Computed properties of Mn2AlGa (P4/mmm)

Mn2AlGa was built from MnAl (P4/mmm) by replacing 50% of the Al by Zn in an ordered pattern, then replacing Zn by Ga.

Method
The geometry is from r2SCAN (our DFT code, 500 eV cutoff) under symmetry constraints. Values from the hybrid HSE06 (our DFT code) and PBEsol (our DFT code) follow a separate relaxation.

Computing times, on virtual CPUs of a shared AMD EPYC server
Method | k-points | One run
r2SCAN (our DFT code) | 10×10×11 | 63 s on 1 CPU
PBEsol (our DFT code) | 10×10×11 | 44 s on 1 CPU
HISS (our DFT code) | 8×8×9 | 83 s on 6 CPUs
HSE06 (our DFT code) | 8×8×9 | 2.3 min on 6 CPUs
PBEsol+DMFT (w2dynamics) | 16×16×16 | not given
One run is the wall time to compute the 4-atom cell from scratch, at fixed geometry with those k-points, plus any analysis of its bands, orbitals and charges, which differs between methods. DMFT's k-points and times are for primitive cells, which can have fewer atoms, and one run covers its bands and all the iterations of its loop.

r2SCAN tends to overstate a metal's moments. The formation energy's elemental references include antiferromagnetic fcc Mn. HSE06 tends to make a metal's bands too wide and its moments too large, so a GGA is often nearer to measurement. The density of states is a broadened average over interpolated bands, and can be 20% or more from the value at the Fermi level itself. Bulk Mn2AlGa was computed with parallel spins. At its relaxed geometry under PBEsol, the lower of two antiparallel starts ends about 25 meV per magnetic atom higher, and no other order was tried. That test may not hold for r2SCAN, which finds much larger moments.

Properties
Property | r2SCAN | HSE06 | PBEsol
Formation energy (eV/atom) | −0.274 | n/a | −0.196
Spin moment per atom (μB) | 1.38 | 2.02 | 1.17
Volume per atom (Å³) | 13.42 | n/a | 12.73
Bulk modulus (GPa) | 119 | n/a | 149
Density of states at E_F (states/eV per atom) | 0.45 | 0.37 | 0.53

It has no band gap in r2SCAN, and the states at the Fermi level are mainly Mn d. It has none in HISS or HSE06 either. OFR2 in the program VASP has no result, as it failed a test of convergence. Dynamical mean-field theory (PBEsol+DMFT in w2dynamics; U = 6 eV and J = 0.76 eV on Mn d) describes the paramagnet at 600 K. Such results depend on U and J. The paramagnet is a bad metal, in which d electrons of Mn scatter too strongly to form quasiparticles, so it has no mass enhancement. It has unscreened d moments of up to 2.6 μB.

Stability
At 0 K, PBEsol finds no imaginary vibration at the zone centre.

Structure
The crystal is tetragonal (P4/mmm). Its primitive cell in POSCAR format:
Mn2AlGa
1.0
2.6869 -2.6869 0
2.6869 2.6869 0
0 0 3.7182
Ga Al Mn
1 1 2
Direct
0 0.5 0.5
0.5 0 0.5
0 0 0
0.5 0.5 0